Crystal record: La2PdAs (Cmcm)

The starting structure is a calculated one from the Alexandria database (agm005758344).

Method
The geometry is from r2SCAN (our DFT code, 500 eV cutoff) under symmetry constraints. Single-point runs followed with the hybrid HSE06 (our DFT code). Values from PBEsol (our DFT code) and the machine-learned potential MACE-MPA-0 follow a separate relaxation.

Computing times, on virtual CPUs of a shared Intel Xeon server
Method | k-points | One run
r2SCAN (our DFT code) | 10×9×10 | 2.2 min on 4 CPUs
r2SCAN (VASP) | 10×9×10 | not given
PBEsol (our DFT code) | 10×9×10 | 2.3 min on 2 CPUs
v2-sregTM (VASP) | 10×9×10 | not given
HSE06 (our DFT code) | 10×9×10 | 4.2 min on 16 CPUs
MACE-MPA-0 | n/a | under 1 s on 1 CPU
One run is the wall time to compute the 8-atom cell from scratch, at fixed geometry with those k-points, plus any analysis of its bands, orbitals and charges, which differs between methods.

HSE06 tends to make a metal's bands too wide and its moments too large, so a GGA is often nearer to measurement. The density of states is a broadened average over interpolated bands, and can be 20% or more from the value at the Fermi level itself.

Structure
The crystal is orthorhombic, Cmcm (No. 63), with a = 4.197 Å, b = 24.270 Å, c = 4.409 Å. Its sites are As 4c (0, 0.1870, 3/4); Pd 4c (0, 0.5383, 1/4); La 4c (0, 0.0639, 3/4), 4c (0, 0.6869, 1/4).

Stability
At 0 K, MACE-MPA-0 finds no imaginary vibration in a supercell of 32 atoms.

Properties
Method | Formation energy (eV/atom) | Volume per atom (Å³) | Bulk modulus (GPa) | Density of states at E_F (states/eV per atom)
r2SCAN | −1.296 | 28.07 | n/a | 0.64
HSE06 | n/a | n/a | n/a | 0.56
PBEsol | −1.103 | 26.84 | n/a | 0.63
MACE-MPA-0 | −1.161 | 28.16 | 57 | n/a

It has no band gap in r2SCAN. It has none in HSE06 either.